Relaxed structures from a DFT study of interstitial P in Y3Al5O12 (Ia-3d)

They can include metastable forms and reference structures, such as a clean host or a free molecule. Learned potentials proposed many of the starting structures, and made any amorphous part.

A periodic cell (Al40O96PY24, charge +3), relaxed in r2SCAN:
161
Lattice="0 0 -12.0104 0 12.0104 0 12.0104 0 0" pbc="T T T"
Al 9.032 1.481 -11.986
Al 2.978 10.526 -12.004
O 0.679 7.73 -11.725
O 5.389 1.792 -11.63
O 6.63 4.212 -11.64
O 7.766 0.387 -11.426
O 4.228 5.64 -11.397
O 10.259 6.398 -11.376
O 11.495 10.215 -11.426
O 1.749 11.677 -11.367
O 9.662 2.618 -10.769
O 2.428 3.389 -10.807
O 8.34 8.577 -10.824
O 3.567 9.387 -10.788
Al 6.032 2.997 -10.507
Y 0.084 3.16 -10.511
Al 0.279 8.841 -10.519
Y 5.961 8.996 -10.518
O 0.382 5.414 -10.228
O 6.361 6.619 -10.226
O 5.659 11.391 -10.225
O 11.378 0.386 -10.15
Al 10.864 10.641 -9.75
O 9.167 10.684 -9.761
O 3.425 1.211 -9.619
O 8.622 4.796 -9.632
O 2.568 7.267 -9.619
O 7.262 2.378 -9.376
O 4.823 3.606 -9.369
O 10.877 8.756 -9.416
O 1.231 9.703 -9.322
Al 4.563 0.002 -9.004
Y 1.667 0.061 -8.985
Al 3.06 3.037 -9.012
Al 8.976 3.083 -9.041
Y 10.499 5.92 -8.989
Al 1.514 6.003 -8.999
Y 4.509 6.015 -9
Al 7.493 6.012 -9.027
Al 3.029 9.015 -8.987
Al 8.843 8.956 -9.011
Y 7.518 11.99 -9.032
O 1.318 2.448 -8.674
P 10.98 0.911 -8.618
O 10.803 3.665 -8.637
O 4.758 8.389 -8.635
O 7.153 9.577 -8.629
O 9.452 1.156 -8.45
O 8.684 7.202 -8.453
O 2.656 4.812 -8.404
O 3.401 10.823 -8.384
O 11.336 11.419 -8.054
O 5.671 0.609 -7.792
O 6.389 5.397 -7.798
O 0.337 6.632 -7.822
Al 0.016 2.919 -7.531
Y 6.012 2.996 -7.492
Al 5.961 8.984 -7.487
Y 0.05 8.88 -7.433
O 9.591 9.354 -7.263
O 3.612 2.617 -7.219
O 8.448 3.319 -7.226
O 2.389 8.636 -7.212
O 1.704 0.357 -6.625
O 10.219 5.626 -6.615
O 4.222 6.369 -6.611
O 7.806 11.649 -6.635
O 0.586 4.181 -6.404
O 6.614 7.779 -6.38
O 5.377 10.215 -6.371
O 11.387 1.752 -6.29
Al 2.972 1.496 -6.01
Y 3.009 4.489 -6.002
Al 9.011 4.485 -6.004
Al 6.005 5.994 -6.004
Al 11.999 5.958 -5.997
Al 3.005 7.487 -5.999
Y 8.987 7.491 -5.996
Y 3.018 10.495 -5.977
Al 9.009 10.495 -6.038
Al 5.996 12.002 -6.014
Y 8.94 1.494 -5.874
Al 0.005 0.02 -5.806
O 0.534 10.232 -5.681
O 6.605 1.779 -5.617
O 5.398 4.209 -5.639
O 11.403 7.769 -5.615
O 4.186 0.359 -5.425
O 7.793 5.616 -5.408
O 1.77 6.357 -5.428
O 10.223 11.629 -5.401
O 2.368 2.614 -4.787
O 9.603 3.374 -4.763
O 3.591 8.632 -4.791
O 8.406 9.373 -4.808
Al 5.988 3.001 -4.492
Y 12.001 3.033 -4.48
Y 6.004 8.997 -4.505
Al 11.983 9.009 -4.497
O 11.639 5.375 -4.22
O 5.636 6.606 -4.22
O 6.356 11.406 -4.235
O 0.362 0.591 -4.129
O 8.628 1.206 -3.593
O 3.361 4.782 -3.615
O 9.373 7.215 -3.615
O 2.611 10.79 -3.621
O 4.77 2.382 -3.375
O 7.214 3.592 -3.358
O 1.193 8.412 -3.372
O 10.784 9.624 -3.367
Y 4.491 0.004 -3.011
Al 2.995 2.994 -3.002
Al 9.002 3.005 -2.976
Y 1.503 5.991 -3.01
Al 4.501 5.997 -3.011
Y 7.497 5.991 -3.004
Al 10.501 5.995 -3.014
Al 2.994 9.008 -3.006
Al 8.997 8.994 -3.027
Al 1.51 11.988 -2.952
Al 7.471 12.009 -3.014
Y 10.472 12.002 -2.963
O 10.784 2.368 -2.61
O 1.207 3.587 -2.613
O 7.22 8.405 -2.629
O 4.771 9.614 -2.644
O 2.615 1.205 -2.354
O 9.381 4.782 -2.388
O 3.364 7.222 -2.409
O 8.601 10.786 -2.419
O 6.35 0.601 -1.793
O 5.627 5.398 -1.785
O 11.634 6.61 -1.804
O 0.362 11.357 -1.756
Y 6 3.002 -1.499
Al 11.996 2.988 -1.491
Al 5.977 8.995 -1.521
Y 11.996 8.976 -1.532
O 8.43 2.614 -1.195
O 3.623 3.365 -1.225
O 9.637 8.649 -1.211
O 2.375 9.396 -1.213
O 10.218 0.279 -0.571
O 1.803 5.616 -0.631
O 7.809 6.354 -0.618
O 4.194 11.651 -0.587
O 11.413 4.231 -0.378
O 5.393 7.787 -0.377
O 6.556 10.226 -0.386
O 0.533 1.783 -0.291
Al 0.02 0.009 -0.086
Y 3.054 7.491 -0.055
Y 8.792 10.473 -0.111
Al 5.977 0.022 -0.002
Y 3.035 1.525 -0.006
Al 3.034 4.51 -0.022
Y 9.008 4.495 -0.026
Al 0.012 5.984 -0.047
Al 6.016 5.996 -0.002
Al 9.021 7.487 -0.013

A periodic cell (Al40O96PY24, charge +5), relaxed in r2SCAN:
161
Lattice="0 0 -12.0104 0 12.0104 0 12.0104 0 0" pbc="T T T"
Al 9.01 1.503 -11.964
Al 2.957 10.52 -12.002
O 5.376 1.796 -11.637
O 6.652 4.217 -11.612
O 0.532 7.726 -11.57
O 11.45 10.265 -11.639
O 7.777 0.383 -11.392
O 4.229 5.628 -11.406
O 10.283 6.367 -11.404
O 1.698 11.675 -11.389
O 2.413 3.377 -10.809
O 8.384 8.586 -10.824
O 3.608 9.393 -10.807
O 9.559 2.655 -10.703
Y 0.035 2.96 -10.619
Al 5.979 3.012 -10.524
Al 0.007 9.04 -10.501
Y 5.961 9.007 -10.536
O 6.37 6.617 -10.215
O 5.632 11.404 -10.232
O 2.666 7.218 -9.665
O 9.268 10.755 -9.677
O 3.382 1.166 -9.639
O 8.713 4.929 -9.571
O 0.284 4.963 -9.566
O 11.507 0.966 -9.423
O 7.209 2.402 -9.373
O 4.777 3.622 -9.375
O 1.263 9.589 -9.395
O 10.779 8.521 -9.32
Y 7.423 0.006 -9.088
Al 3.093 2.91 -9.067
Al 8.793 3.228 -9.088
Al 8.857 8.986 -9.093
Y 4.532 6.002 -9.018
Al 1.534 6.144 -8.977
Al 7.489 6.079 -8.979
Y 10.49 6.283 -9.032
Al 3.053 9.013 -9.028
Y 1.552 11.936 -8.981
Al 4.51 11.986 -9.006
O 1.322 2.463 -8.695
O 4.789 8.372 -8.651
O 7.164 9.626 -8.658
O 10.74 3.133 -8.476
O 8.605 7.312 -8.355
O 3.393 10.775 -8.399
O 2.486 4.794 -8.294
Al 10.197 11.102 -8.288
P 10.952 1.638 -8.151
O 9.572 0.876 -8.037
Al 0.781 3.96 -8.038
O 5.632 0.61 -7.803
O 6.394 5.378 -7.8
O 0.393 6.714 -7.779
O 11.797 11.162 -7.697
Y 5.95 2.993 -7.476
Al 5.981 8.994 -7.503
Y 0.217 8.927 -7.432
O 8.418 3.306 -7.264
O 9.584 9.698 -7.308
O 3.62 2.647 -7.23
O 2.459 8.615 -7.232
O 11.51 1.582 -6.73
O 10.244 5.634 -6.725
O 1.819 0.321 -6.621
O 4.244 6.359 -6.627
O 7.729 11.648 -6.587
O 0.613 4.291 -6.372
O 6.624 7.786 -6.378
O 5.385 10.205 -6.364
Al 9.058 4.486 -6.069
Al 3.005 1.497 -6.024
Al 6.031 6.003 -6.007
Al 11.998 6.042 -5.975
Al 3.052 7.496 -5.992
Y 8.977 7.495 -5.975
Y 3.073 10.491 -5.975
Al 0.101 11.861 -5.952
Al 5.96 11.986 -5.998
Y 3.097 4.516 -5.902
Al 8.912 10.557 -5.885
Y 8.765 1.504 -5.802
O 6.556 1.791 -5.612
O 5.418 4.222 -5.626
O 11.35 7.799 -5.637
O 0.672 10.154 -5.549
O 4.219 0.375 -5.396
O 7.844 5.616 -5.439
O 1.797 6.399 -5.399
O 10.202 11.68 -5.409
O 2.39 2.628 -4.808
O 9.665 3.34 -4.849
O 3.626 8.618 -4.769
O 8.393 9.342 -4.779
Y 0.033 3.013 -4.59
Al 5.989 3.019 -4.469
Y 5.986 8.985 -4.481
Al 11.992 8.963 -4.463
O 0.365 0.637 -4.3
O 11.627 5.395 -4.261
O 5.655 6.589 -4.217
O 6.379 11.397 -4.201
O 8.606 1.213 -3.564
O 3.383 4.794 -3.607
O 9.359 7.211 -3.629
O 2.648 10.791 -3.625
O 4.779 2.406 -3.354
O 7.249 3.592 -3.372
O 1.212 8.375 -3.35
O 10.776 9.607 -3.369
Al 1.518 0.013 -3.09
Y 1.522 6.019 -3.059
Al 10.49 5.993 -3.064
Al 2.995 2.999 -3.004
Al 9.031 3.006 -2.98
Al 4.521 6.006 -2.983
Y 7.506 5.992 -3.002
Al 3.001 9.008 -2.991
Al 9.002 8.989 -2.983
Y 4.495 12.008 -2.995
Al 7.479 11.993 -2.951
Y 10.489 12.007 -3.05
O 10.807 2.375 -2.681
O 1.193 3.621 -2.685
O 7.227 8.401 -2.617
O 4.778 9.609 -2.613
O 2.601 1.222 -2.407
O 9.405 4.774 -2.4
O 3.369 7.206 -2.375
O 8.653 10.802 -2.383
O 11.627 6.636 -1.876
O 0.366 11.384 -1.909
O 6.351 0.615 -1.764
O 5.653 5.382 -1.778
Al 12.004 3.001 -1.557
Y 6.008 3.007 -1.496
Al 6.005 9.008 -1.495
Y 12.002 8.992 -1.517
O 8.451 2.63 -1.192
O 3.584 3.381 -1.229
O 9.639 8.636 -1.21
O 2.346 9.381 -1.197
O 7.822 6.35 -0.611
O 4.177 11.647 -0.587
O 10.269 0.384 -0.505
O 1.736 5.641 -0.524
O 0.547 1.751 -0.379
O 11.448 4.231 -0.364
O 5.405 7.779 -0.371
O 6.611 10.233 -0.369
Al 11.956 6.057 -0.213
Al 0.046 11.934 -0.235
Al 5.981 -0.001 -0.012
Y 3.024 1.509 -0.035
Al 3.007 4.516 -0.011
Y 9.006 4.51 -0.045
Al 6.015 6 -0.003
Y 3.035 7.513 -0.029
Al 9.025 7.491 -0.029
Y 8.985 10.51 -0.02

A periodic cell (Al40O96PY24, charge -2, atomic moments summing to 0.7 μB), relaxed in r2SCAN:
161
Lattice="0 0 -12.0104 0 12.0104 0 12.0104 0 0" pbc="T T T"
Y 2.997 1.478 -11.997
Al 9.054 1.486 -12.006
Y 9.008 4.503 -11.996
Al 6.015 6.001 -12.001
Al -0.001 6.086 -11.998
Y 2.99 7.513 -11.967
Al 8.992 7.5 -12.008
Y 9.047 10.524 -11.997
Al 6.024 12.005 -12
O 11.33 10.192 -11.936
O 5.416 1.783 -11.63
O 6.608 4.213 -11.623
O 0.584 7.864 -11.624
O 1.786 11.583 -11.487
O 7.802 0.366 -11.414
O 4.245 5.633 -11.417
O 10.219 6.376 -11.415
O 9.42 2.72 -10.787
O 2.478 3.403 -10.784
O 8.368 8.605 -10.795
O 3.662 9.371 -10.798
Al 6.022 2.992 -10.495
Y 0.225 3.244 -10.516
Y 6.01 9.004 -10.488
Al 11.96 9.227 -10.483
P 11.227 0.888 -10.379
O 0.398 5.511 -10.214
O 6.382 6.593 -10.204
O 5.611 11.409 -10.219
O 11.658 10.801 -9.654
O 3.344 1.198 -9.624
O 8.649 4.818 -9.57
O 2.733 7.153 -9.629
O 9.135 10.718 -9.52
O 4.804 3.596 -9.361
O 10.747 8.362 -9.395
O 7.202 2.392 -9.332
O 1.353 9.317 -9.338
Y 7.458 0.015 -8.992
Al 3.034 2.979 -8.975
Al 9.019 2.99 -8.982
Y 4.523 5.965 -9.006
Al 7.507 6.002 -8.977
Al 1.534 6.055 -8.976
Y 10.514 6.052 -9.009
Al 3.052 8.951 -8.972
Al 8.951 8.968 -8.993
Y 1.386 11.954 -8.951
Al 4.463 11.996 -9.001
Al 10.382 11.74 -8.752
O 10.818 3.625 -8.657
O 1.287 2.457 -8.577
O 4.787 8.356 -8.613
O 7.154 9.542 -8.604
O 2.641 4.794 -8.384
O 8.619 7.218 -8.353
O 3.362 10.771 -8.385
O 9.264 1.141 -8.226
O 5.593 0.585 -7.769
O 6.379 5.389 -7.767
O 0.386 6.62 -7.775
Y 0.001 9.073 -7.554
Y 6.017 2.995 -7.488
Al 12.007 2.994 -7.512
Al 5.97 8.973 -7.468
O 11.584 11.453 -7.477
O 3.657 2.631 -7.203
O 8.409 3.389 -7.206
O 2.447 8.617 -7.16
O 9.603 9.398 -7.197
O 1.812 0.377 -6.565
O 10.23 5.644 -6.601
O 4.229 6.354 -6.578
O 7.754 11.602 -6.557
O 0.604 4.234 -6.378
O 11.399 1.832 -6.327
O 6.596 7.774 -6.339
O 5.379 10.199 -6.343
Al 3.034 1.501 -5.995
Y 8.995 1.496 -5.983
Y 3 4.496 -6.012
Al 9.019 4.51 -5.997
Al 0.009 6.02 -6.013
Al 6.013 5.992 -5.982
Al 3.027 7.489 -5.96
Y 9.019 7.512 -5.998
Y 3.004 10.497 -5.989
Al 8.992 10.506 -5.958
Al 5.998 11.991 -5.986
Al 0.026 0.04 -5.892
O 11.414 7.801 -5.658
O 6.612 1.782 -5.627
O 5.418 4.212 -5.615
O 0.662 10.229 -5.558
O 4.234 0.37 -5.372
O 7.802 5.636 -5.39
O 1.801 6.36 -5.378
O 10.181 11.646 -5.31
O 2.426 2.644 -4.794
O 9.608 3.387 -4.776
O 3.642 8.614 -4.751
O 8.384 9.346 -4.777
Al 6.026 3 -4.49
Y 12.002 3.043 -4.513
Al 0.019 8.988 -4.51
Y 6.01 8.996 -4.477
O 0.392 0.669 -4.205
O 11.645 5.422 -4.218
O 5.648 6.592 -4.198
O 6.379 11.398 -4.196
O 8.63 1.225 -3.587
O 3.398 4.789 -3.608
O 9.38 7.204 -3.618
O 2.677 10.788 -3.609
O 4.818 2.402 -3.359
O 7.233 3.617 -3.364
O 1.246 8.375 -3.393
O 10.79 9.566 -3.388
Al 1.551 0.018 -3.059
Al 3.025 3.004 -3.009
Al 9.022 3 -2.983
Y 1.523 5.999 -3.007
Al 4.521 5.994 -2.984
Y 7.519 5.997 -2.992
Al 10.514 6.005 -2.999
Al 3.026 8.993 -2.989
Al 9 8.984 -2.995
Y 4.531 12.004 -2.988
Al 7.521 12.004 -2.985
Y 10.502 11.977 -3.039
O 1.24 3.653 -2.665
O 10.813 2.46 -2.65
O 7.211 8.367 -2.624
O 4.809 9.605 -2.61
O 2.677 1.217 -2.44
O 9.385 4.8 -2.386
O 3.387 7.2 -2.381
O 8.614 10.746 -2.43
O 0.421 11.377 -1.909
O 6.388 0.605 -1.776
O 5.65 5.38 -1.778
O 11.656 6.609 -1.794
Al 0.025 3.049 -1.526
Y 6.038 2.987 -1.484
Y 0.004 8.939 -1.53
Al 6.021 8.994 -1.48
O 8.411 2.645 -1.214
O 3.618 3.365 -1.222
O 9.569 8.596 -1.235
O 2.435 9.352 -1.223
O 10.132 0.383 -0.892
O 1.795 5.641 -0.583
O 7.782 6.361 -0.599
O 4.237 11.642 -0.611
O 0.753 1.835 -0.507
O 11.434 4.256 -0.376
O 5.415 7.778 -0.358
O 6.613 10.217 -0.357
Al 0.063 11.966 -0.232
Al 3.043 4.515 -0.023
Al 3.042 10.485 -0.011

A periodic cell (Al40O96PY24, atomic moments summing to 0.7 μB), relaxed in r2SCAN:
161
Lattice="0 0 -12.0104 0 12.0104 0 12.0104 0 0" pbc="T T T"
Y 3.008 1.499 -12.008
Al 3.012 4.503 -11.991
Al 0.004 6.017 -11.989
Al 6.006 6 -12.002
Y 3.016 7.515 -11.986
O 11.404 10.222 -11.653
O 5.392 1.782 -11.647
O 6.611 4.214 -11.638
O 0.619 7.797 -11.618
O 7.783 0.355 -11.422
O 4.223 5.635 -11.399
O 10.216 6.387 -11.399
O 1.784 11.643 -11.414
O 9.572 2.617 -10.843
O 2.397 3.369 -10.796
O 8.38 8.648 -10.82
O 3.611 9.389 -10.794
Y 0.012 2.986 -10.547
Al 5.994 2.997 -10.517
Al 0.009 9.024 -10.514
Y 6.004 9.007 -10.511
O 11.627 0.587 -10.254
O 0.367 5.427 -10.192
O 6.378 6.592 -10.223
O 5.635 11.397 -10.232
O 3.4 1.21 -9.631
O 8.671 4.785 -9.615
O 2.671 7.232 -9.621
O 9.37 10.786 -9.64
O 7.205 2.375 -9.405
O 4.787 3.609 -9.381
O 10.777 8.435 -9.404
O 1.222 9.62 -9.38
Y 10.502 6.102 -9.101
Al 2.997 2.998 -9.008
Al 8.993 2.954 -9.046
Y 4.519 5.991 -9.008
Al 7.521 5.992 -9.012
Al 1.515 6.051 -8.989
Al 3.019 9.013 -9.002
Al 8.983 9.028 -9.035
Y 1.516 12.006 -9.044
Al 4.513 12.006 -9.015
Y 7.502 11.998 -9.021
Al 10.501 12.001 -9.039
O 10.797 3.39 -8.757
O 1.233 2.299 -8.728
O 4.805 8.405 -8.64
O 7.212 9.639 -8.645
O 8.599 7.279 -8.472
O 9.348 1.169 -8.421
O 2.636 4.805 -8.419
O 3.377 10.801 -8.408
O 5.644 0.591 -7.795
O 6.412 5.388 -7.777
O 0.45 6.85 -7.81
O 11.64 11.403 -7.82
Al 0.008 2.791 -7.56
Y 5.988 2.951 -7.518
Al 6.009 9.022 -7.512
Y 11.98 9.1 -7.537
O 3.629 2.617 -7.227
O 8.314 3.265 -7.24
O 2.453 8.663 -7.207
O 9.586 9.377 -7.231
O 9.733 5.594 -6.9
O 1.78 0.384 -6.616
P 11.208 4.722 -6.564
O 4.267 6.374 -6.638
O 7.784 11.628 -6.598
O 11.351 1.666 -6.373
O 1.032 3.761 -6.436
O 6.614 7.803 -6.375
O 5.4 10.221 -6.375
Al 2.999 1.505 -6.002
Y 9.011 1.459 -6.001
Al 8.746 4.403 -5.985
Y 3.081 4.471 -5.969
Al 5.992 6.002 -5.994
Y 8.906 7.527 -6.027
Al 3.128 7.553 -6.02
Y 3.009 10.534 -6.007
Al 8.994 10.497 -6
Al 6.001 12.002 -5.999
Al 12.009 11.99 -5.999
Al 0.276 6.446 -5.846
O 6.593 1.764 -5.614
O 5.417 4.196 -5.631
O 11.363 7.927 -5.617
O 0.632 10.255 -5.639
O 4.219 0.364 -5.406
O 10.225 11.583 -5.376
O 7.713 5.646 -5.321
O 1.946 6.432 -5.349
O 9.435 3.348 -4.756
O 3.647 8.677 -4.777
O 8.386 9.369 -4.788
O 2.482 2.579 -4.711
Y 0.035 2.95 -4.542
Al 5.994 2.977 -4.485
Y 5.993 9.023 -4.487
Al 0.002 9.11 -4.468
O 0.37 0.606 -4.206
O 5.602 6.629 -4.214
O 6.362 11.387 -4.21
O 11.747 5.556 -4.13
O 8.627 1.186 -3.592
O 3.388 4.78 -3.576
O 9.378 7.227 -3.618
O 2.628 10.803 -3.598
O 1.211 8.424 -3.383
O 4.799 2.373 -3.338
O 7.183 3.617 -3.346
O 10.786 9.639 -3.341
Al 1.502 0.008 -2.985
Y 4.5 0.003 -2.994
Y 10.496 0.002 -2.992
Al 3.016 2.986 -2.976
Al 8.975 2.996 -2.997
Al 4.503 6.014 -2.986
Y 7.497 6.006 -2.987
Al 10.519 6.045 -2.961
Al 3.001 9.016 -2.994
Al 9 9.003 -2.998
Al 7.494 11.991 -2.996
Y 1.531 5.97 -2.894
O 10.781 2.408 -2.658
O 1.214 3.603 -2.636
O 7.213 8.394 -2.627
O 4.785 9.615 -2.615
O 2.635 1.205 -2.355
O 9.385 4.806 -2.394
O 3.371 7.229 -2.38
O 8.624 10.777 -2.393
O 6.37 0.594 -1.784
O 5.633 5.41 -1.775
O 0.366 11.398 -1.788
O 11.639 6.643 -1.728
Y 5.999 3.002 -1.494
Al 11.992 3.007 -1.521
Y 0.004 9.004 -1.488
Al 6 9.001 -1.494
O 8.385 2.633 -1.233
O 3.608 3.377 -1.202
O 9.609 8.627 -1.221
O 2.391 9.375 -1.208
O 10.209 0.361 -0.631
O 1.791 5.636 -0.575
O 7.79 6.367 -0.601
O 4.217 11.637 -0.605
O 0.589 1.781 -0.401
O 11.411 4.232 -0.377
O 5.398 7.789 -0.359
O 6.605 10.217 -0.371
Al 8.984 1.486 -0.033
Y 9.005 4.491 -0.005
Al 8.993 7.509 -0.007
Al 3.002 10.512 -0.003
Y 8.997 10.504 -0.016
Al 5.999 12.002 -0.004
Al 12.002 12.009 -0.016

A periodic cell (Al40O96PY24, charge +2, atomic moments summing to 0.6 μB), relaxed in r2SCAN:
161
Lattice="0 0 -12.0104 0 12.0104 0 12.0104 0 0" pbc="T T T"
Al 9.024 1.499 -12.003
Y 9.065 4.5 -11.956
Al 0.038 6.005 -12.002
Y 2.99 7.504 -11.998
Al 2.99 10.492 -12.007
Y 9.011 10.521 -12.007
Al 5.977 6.015 -11.943
Al 9.068 7.536 -11.933
O 5.407 1.788 -11.648
O 6.62 4.212 -11.612
O 0.627 7.793 -11.632
O 11.399 10.211 -11.646
O 7.8 0.378 -11.405
O 4.205 5.623 -11.378
O 10.268 6.381 -11.384
O 1.784 11.629 -11.411
O 9.628 2.624 -10.783
O 2.416 3.354 -10.819
O 8.414 8.664 -10.769
O 3.601 9.37 -10.792
Y 0.016 2.99 -10.501
Al 6.01 2.982 -10.504
Al 0.002 9.005 -10.507
Y 6.002 9.026 -10.51
O 11.646 0.597 -10.226
O 0.388 5.389 -10.214
O 6.361 6.644 -10.232
O 5.638 11.394 -10.248
O 3.367 1.197 -9.632
O 8.658 4.786 -9.609
O 2.622 7.218 -9.612
O 9.376 10.792 -9.606
O 7.221 2.384 -9.373
O 4.784 3.586 -9.386
O 10.796 8.399 -9.372
O 1.21 9.614 -9.375
Y 4.473 5.998 -9.075
Al 7.528 6.028 -9.071
Al 2.998 2.98 -9.022
Al 9.013 2.982 -9.007
Al 1.506 5.995 -8.997
Y 10.534 6.01 -9.005
Al 2.992 9.003 -9.009
Al 9.012 9.013 -8.997
Y 1.498 11.993 -9.011
Al 4.489 11.977 -9.044
Y 7.51 12.002 -9.025
Al 10.514 12 -9.014
O 4.785 8.386 -8.652
O 1.222 2.389 -8.638
O 10.79 3.601 -8.619
O 7.219 9.609 -8.625
O 9.385 1.202 -8.4
O 2.638 4.77 -8.403
O 8.64 7.219 -8.397
O 3.365 10.778 -8.402
O 6.367 5.435 -7.901
O 5.625 0.54 -7.831
O 0.379 6.603 -7.781
O 11.632 11.398 -7.788
Y 5.948 2.984 -7.558
Al 0.01 2.995 -7.508
Al 5.999 8.977 -7.532
Y 12.005 9.007 -7.51
O 3.611 2.603 -7.225
O 8.379 3.306 -7.209
O 2.366 8.643 -7.217
O 9.605 9.356 -7.203
O 4.181 6.443 -6.674
O 1.767 0.365 -6.614
O 10.226 5.646 -6.613
O 7.782 11.645 -6.596
O 11.392 1.787 -6.369
O 0.604 4.211 -6.374
O 6.607 7.784 -6.351
O 5.377 10.149 -6.386
Al 5.918 6.112 -6.278
Al 9.078 4.452 -6.074
Al 5.932 11.856 -6.099
Al 2.998 1.475 -6.007
Y 9.104 1.469 -6.031
Y 2.997 4.492 -6.038
Al 0.016 6.006 -6.004
Al 2.97 7.519 -6.009
Y 9.025 7.501 -6
Y 2.948 10.489 -6
Al 9.001 10.504 -6.006
Al 0.002 11.996 -6.005
O 5.362 4.34 -5.841
O 6.357 1.621 -5.734
O 11.399 7.787 -5.632
O 0.6 10.219 -5.63
O 7.737 5.458 -5.487
O 4.176 0.286 -5.419
O 1.802 6.354 -5.394
O 10.226 11.624 -5.398
O 2.389 2.627 -4.801
O 9.594 3.397 -4.767
O 3.651 8.598 -4.784
O 8.393 9.373 -4.792
Y 0.012 3.005 -4.503
Al 6.534 4.502 -4.532
Al 12.005 9.005 -4.502
Y 6.026 9.062 -4.494
P 6.173 2.217 -4.297
O 0.365 0.612 -4.22
O 11.664 5.403 -4.225
O 5.794 6.23 -4.164
O 6.36 11.369 -4.226
O 8.648 1.275 -3.624
O 3.428 4.735 -3.597
O 9.398 7.244 -3.624
O 2.605 10.759 -3.603
O 4.769 2.248 -3.542
O 1.223 8.386 -3.393
O 10.803 9.627 -3.363
Y 10.517 0.029 -2.983
Al 7.494 0.052 -3.016
Al 2.939 2.99 -3.015
O 7.378 4.088 -3.046
Y 1.526 6.003 -3.01
Al 10.579 6.06 -3.008
Al 2.991 8.977 -3.014
Al 9.034 9.073 -3.013
Al 1.493 12.001 -3.011
Al 9.086 3.112 -2.931
Al 4.519 5.952 -2.927
Y 4.469 11.888 -2.946
O 10.811 2.429 -2.622
O 1.22 3.61 -2.632
Y 7.654 6.256 -2.602
O 7.208 8.473 -2.622
O 4.78 9.6 -2.64
O 2.651 1.201 -2.424
O 3.403 7.207 -2.428
O 8.639 10.838 -2.42
O 9.526 4.883 -2.264
O 6.355 0.606 -1.776
O 11.705 6.648 -1.788
O 0.372 11.406 -1.787
O 5.613 5.445 -1.665
Al 0.016 3.014 -1.482
Y 0.025 9.008 -1.496
Al 5.982 9.042 -1.477
Y 6.054 3.048 -1.443
O 3.655 3.345 -1.263
O 8.431 2.643 -1.203
O 9.585 8.622 -1.22
O 2.405 9.356 -1.223
O 10.232 0.371 -0.609
O 1.818 5.622 -0.623
O 4.213 11.616 -0.608
O 0.619 1.783 -0.372
O 7.812 6.403 -0.446
O 5.392 7.811 -0.365
O 6.624 10.237 -0.37
O 11.442 4.221 -0.339
Al 6.012 0.001 0.001
Y 3.001 1.479 -0.003
Al 3.023 4.479 -0.026
Al 0.005 12.005 0
